Relaxed structures: LaCu2F6

Films of LaCu2F6 with (110) faces were cut to different thicknesses. Each has the bulk's composition, and bare surfaces. Indices refer to the conventional cell of the ordered crystal (C2/m). The in-plane lattice was held at the bulk's, and all atoms relaxed.

LaCu2F6 (C2/m), spin-polarized, relaxed in r2SCAN+D4:
{"group": "C2/m", "cell": {"a": 10.783, "b": 4.059, "c": 7.415, "beta": 125.99}, "sites": [["Cu", "4i", 0.179, 0, 0.6179], ["F", "4i", 0.0049, 0, 0.6891], ["F", "4i", 0.144, 0.5, 0.0633], ["F", "4i", 0.2297, 0.5, 0.6458], ["La", "2a", 0, 0, 0]]}

The (110) surface of LaCu2F6 (C2/m), 3.7 Å film, spin-polarized, relaxed in r2SCAN:
9
Lattice="5.8098 -0.0283 0 -1.6526 6.2002 0 0 0 15.6516" pbc="T T F"
F -1.544 6.053 6.506
F 3.841 2.948 6.693
Cu -0.704 4.424 7.171
F 1.078 5.311 7.596
La 4.415 0.959 7.826
F 0.289 2.836 8.055
Cu 2.071 3.722 8.481
F 3.336 5.171 8.959
F 2.911 2.094 9.146

The (110) surface of LaCu2F6 (C2/m), 3.7 Å film, spin-polarized, relaxed in PBEsol:
9
Lattice="5.8701 0 0 -1.6399 6.1252 0 0 0 15.6516" pbc="T T F"
F -1.553 5.937 6.539
F 4.009 2.878 6.593
Cu -0.65 4.336 7.122
F 1.105 5.265 7.582
La 4.465 0.97 7.826
F 0.316 2.801 8.069
Cu 2.071 3.729 8.529
F 2.974 2.128 9.113
F 3.282 5.187 9.059

The (110) surface of LaCu2F6 (C2/m), 3.7 Å film, spin-polarized, relaxed in r2SCAN+D4:
9
Lattice="5.7601 -0.0343 0 -1.6448 6.2027 0 0 0 15.6516" pbc="T T F"
F -1.54 6.059 6.49
F 3.779 2.945 6.7
Cu -0.714 4.427 7.17
F 1.062 5.312 7.602
La 4.376 0.955 7.826
F 0.286 2.834 8.049
Cu 2.061 3.719 8.482
F 3.328 5.167 8.951
F 2.887 2.087 9.161

The (110) surface of LaCu2F6 (C2/m), 7.4 Å film, spin-polarized, relaxed in r2SCAN:
18
Lattice="5.8098 -0.0283 0 -1.6526 6.2002 0 0 0 19.3362" pbc="T T F"
F 0.564 0.18 6.696
F 3.416 2.832 6.945
F 1.672 5.323 7.536
Cu -0.391 4.848 7.56
La 4.628 1.079 7.866
F 0.162 3.067 7.984
Cu 2.307 3.552 8.394
F 2.522 1.613 9.134
F 4.005 5.145 9.069
F 4.912 1.293 10.202
F 1.777 3.961 10.267
Cu 3.475 5.554 10.943
F -0.189 6.067 11.352
La 2.807 1.827 11.47
F 4.11 3.783 11.8
Cu 0.364 4.286 11.777
F 4.019 0.074 12.391
F 1.061 2.754 12.641

The (110) surface of LaCu2F6 (C2/m), 7.4 Å film, spin-polarized, relaxed in PBEsol:
18
Lattice="5.8701 0 0 -1.6399 6.1252 0 0 0 19.3362" pbc="T T F"
F 0.468 0.101 6.654
F 3.372 2.7 6.923
Cu -0.459 4.719 7.513
F 1.681 5.194 7.565
La 4.626 1.015 7.867
F 0.104 2.957 7.912
Cu 2.277 3.453 8.371
F 4.099 5.14 9.093
F 2.568 1.595 9.159
F 4.958 1.315 10.177
F 1.787 3.895 10.243
Cu 3.609 5.583 10.965
F -0.088 6.078 11.424
La 2.9 1.895 11.469
F 4.205 3.841 11.771
Cu 0.475 4.317 11.823
F 4.154 0.21 12.413
F 1.188 2.809 12.682

The (110) surface of LaCu2F6 (C2/m), 7.4 Å film, spin-polarized, relaxed in r2SCAN+D4:
18
Lattice="5.7601 -0.0343 0 -1.6448 6.2027 0 0 0 19.3362" pbc="T T F"
F 0.597 0.221 6.717
F 3.401 2.854 6.946
F 1.665 5.356 7.512
Cu -0.36 4.891 7.59
La 4.602 1.105 7.874
F 0.175 3.105 8.021
Cu 2.313 3.569 8.405
F 2.485 1.593 9.13
F 3.954 5.132 9.06
F 4.883 1.306 10.207
F 1.769 3.969 10.276
Cu 3.411 5.532 10.931
F -0.212 6.031 11.315
La 2.766 1.793 11.463
Cu 0.323 4.244 11.746
F 4.058 3.745 11.824
F 3.967 0.045 12.39
F 1.011 2.712 12.62

The (110) surface of LaCu2F6 (C2/m), 11.1 Å film, spin-polarized, relaxed in r2SCAN:
27
Lattice="5.8098 -0.0283 0 -1.6526 6.2002 0 0 0 23.0208" pbc="T T F"
F -1.325 6.03 6.523
F 3.703 3.066 7.072
Cu -0.476 4.47 7.244
F 1.452 5.282 7.627
F 0.374 2.78 7.725
La 4.653 0.937 7.87
Cu 2.293 3.585 8.467
F 3.907 5.198 9.046
F 2.693 1.687 9.121
F 5.03 1.305 10.245
F 1.681 3.8 10.427
Cu 3.767 5.686 11.004
F 0.117 6.174 11.339
La 3.02 1.947 11.51
F 4.27 3.919 11.681
Cu 0.62 4.407 12.017
F 4.359 0.093 12.594
F 1.01 2.588 12.775
F 3.346 2.206 13.9
F 0.481 4.895 13.974
Cu 3.747 0.308 14.553
La 1.387 2.956 15.15
F -0.144 1.142 15.295
F 2.935 4.811 15.394
Cu -0.947 5.652 15.777
F 2.337 0.828 15.948
F -0.098 4.092 16.498

The (110) surface of LaCu2F6 (C2/m), 11.1 Å film, spin-polarized, relaxed in PBEsol:
27
Lattice="5.8701 0 0 -1.6399 6.1252 0 0 0 23.0208" pbc="T T F"
F -1.38 5.91 6.522
F 3.659 2.913 7.032
Cu -0.567 4.361 7.24
F 1.495 5.159 7.638
F 0.284 2.716 7.752
La 4.64 0.885 7.877
Cu 2.25 3.484 8.432
F 2.699 1.662 9.137
F 3.968 5.108 9.053
F 5.029 1.272 10.223
F 1.705 3.747 10.442
Cu 3.815 5.613 10.989
F 1.776 0.004 11.351
La 3.061 1.94 11.51
F 4.345 3.877 11.67
Cu 0.667 4.392 12.032
F 4.417 0.133 12.579
F 1.092 2.608 12.798
F 3.422 2.218 13.884
F 0.514 4.898 13.968
Cu 3.871 0.396 14.588
La 1.481 2.995 15.144
F -0.032 1.164 15.269
F 2.986 4.846 15.383
Cu -0.821 5.644 15.781
F 2.462 0.967 15.989
F -0.009 4.095 16.499

The (110) surface of LaCu2F6 (C2/m), 11.1 Å film, spin-polarized, relaxed in r2SCAN+D4:
27
Lattice="5.7601 -0.0343 0 -1.6448 6.2027 0 0 0 23.0208" pbc="T T F"
F -1.253 6.191 6.554
F 3.852 3.234 7.121
Cu -0.331 4.647 7.209
F 1.471 5.598 7.368
F 0.593 3.017 7.805
La 4.69 1.106 7.895
Cu 2.348 3.799 8.489
F 3.73 5.195 9.037
F 2.735 1.631 9.147
F 5.086 1.359 10.275
F 1.697 3.792 10.441
Cu 3.748 5.727 11.021
F 0.115 6.147 11.349
La 2.992 1.944 11.51
F 4.224 3.943 11.672
Cu 0.591 4.363 11.999
F 4.287 0.096 12.579
F 0.898 2.528 12.745
F 3.249 2.257 13.874
F 0.609 4.895 13.984
Cu 3.636 0.089 14.532
La 1.294 2.782 15.126
F 5.391 0.87 15.216
F 2.869 4.492 15.653
Cu -1.09 5.478 15.812
F 2.132 0.654 15.9
F -0.168 3.933 16.467

The (110) surface of LaCu2F6 (C2/m), 14.7 Å film, spin-polarized, relaxed in r2SCAN:
36
Lattice="5.8098 -0.0283 0 -1.6526 6.2002 0 0 0 26.7053" pbc="T T F"
F -1.276 6.06 6.517
F 3.732 3.086 7.096
Cu -0.429 4.505 7.251
F 1.511 5.31 7.633
F 0.416 2.815 7.732
La 4.702 0.965 7.867
Cu 2.333 3.613 8.489
F 3.993 5.229 9.04
F 2.718 1.688 9.127
F 5.078 1.316 10.235
F 1.772 3.872 10.451
Cu 3.796 5.678 10.989
F 1.76 0.015 11.473
La 3.065 1.97 11.49
F 4.337 3.921 11.681
Cu 0.652 4.467 12.111
F 4.353 0.078 12.55
F 1.16 2.704 12.793
F 3.485 2.176 13.913
F 0.292 4.803 14.155
Cu 3.993 0.413 14.595
F 0.308 0.96 15.024
La 1.58 2.911 15.215
F 2.885 4.865 15.232
Cu -0.804 5.403 15.716
F 2.872 1.008 16.254
F -0.433 3.564 16.47
F 1.926 3.192 17.578
F -1.001 5.852 17.665
Cu 2.312 1.268 18.216
La -0.057 3.916 18.838
F 4.228 2.066 18.974
F 1.481 5.77 19.073
Cu 5.074 0.375 19.454
F 0.913 1.794 19.61
F 4.268 5.02 20.188

The (110) surface of LaCu2F6 (C2/m), 14.7 Å film, spin-polarized, relaxed in PBEsol:
36
Lattice="5.8701 0 0 -1.6399 6.1252 0 0 0 26.7053" pbc="T T F"
F -1.508 5.956 6.468
F 3.276 2.674 6.97
Cu -0.753 4.456 7.304
F 1.488 5.099 7.688
La 4.474 0.882 7.824
F 0.012 2.789 7.782
Cu 2.083 3.383 8.451
F 4.043 5.104 9.009
F 2.52 1.575 9.187
F 4.929 1.208 10.159
F 1.68 3.772 10.436
Cu 3.762 5.561 10.914
F 1.677 0.001 11.523
La 3.016 1.914 11.491
F 4.326 3.838 11.613
Cu 0.602 4.397 12.127
F 4.366 0.087 12.508
F 1.179 2.683 12.829
F 3.537 2.167 13.877
F 0.35 4.763 14.197
Cu 4.114 0.453 14.579
F 0.391 1.012 15.093
La 1.701 2.936 15.214
F 3.039 4.849 15.182
Cu -0.686 5.414 15.791
F 3.036 1.078 16.269
F -0.212 3.643 16.546
F 2.197 3.275 17.518
F -0.966 5.872 17.696
Cu 2.634 1.467 18.254
F 4.705 2.061 18.923
La 0.242 3.968 18.882
F 1.589 5.876 19.017
Cu 5.47 0.394 19.402
F 1.441 2.176 19.735
F -1.286 5.019 20.237
